Computed properties of Mg2Cu5 (I4/mmm)

The starting structure is that of Cu (Fm-3m), with 2/7 of the Cu replaced by Mg in one ordered arrangement.

Method
VASP relaxed the cell in PBE, with PBE PAW potentials (Mg, Cu), a 500 eV cutoff, Gaussian smearing of 0.1 eV. A copy was also relaxed with the machine-learned potential PET-MAD-S 1.6.

Computing times, on virtual CPUs of a shared server
Method | k-points | One run
PBE (VASP) | 11×11×11 | 4.8 min on 1 CPU
r2SCAN+D4 (VASP) | 11×11×11 | 6 min on 6 CPUs
PET-MAD-S 1.6 | n/a | under 1 s on 1 CPU
One run is the wall time to compute the 7-atom cell from scratch, at fixed geometry with those k-points, plus any analysis of its bands, orbitals and charges, which differs between methods.

A machine-learned potential finds that this structure, once disturbed, distorts and gains at least 5 meV per atom. The density of states is a broadened average over interpolated bands, and can be 20% or more from the value at the Fermi level itself.

Structure
The crystal is tetragonal (I4/mmm). Its primitive cell in extended XYZ format, in Å:
7
Lattice="0 -3.0677 0 -3.0677 0 0 1.5339 1.5339 -10.4474" pbc="T T T"
Mg 0 0 -8.803
Mg -1.534 -1.534 -1.644
Cu 0 0 0
Cu -1.534 -1.534 -7.171
Cu 0 0 -5.889
Cu -1.534 -1.534 -4.559
Cu 0 0 -3.276

Properties
Property | Method and value
Formation energy (eV/atom) | PBE gives −0.041, PET-MAD-S 1.6 gives −0.019
Volume per atom (Å³) | PBE gives 14.05, PET-MAD-S 1.6 gives 13.53
Bulk modulus (GPa) | PET-MAD-S 1.6 gives 87
Density of states at E_F (states/eV per atom) | PBE gives 0.32

It has no band gap in PBE, and the states at the Fermi level are mainly Cu d and Cu p. The force field EAM has no result, as it relaxes the parent to another structure.

Stability
At 0 K, PET-MAD-S 1.6 finds it unstable, with imaginary vibration in a supercell of 28 atoms (down to 45i cm⁻¹).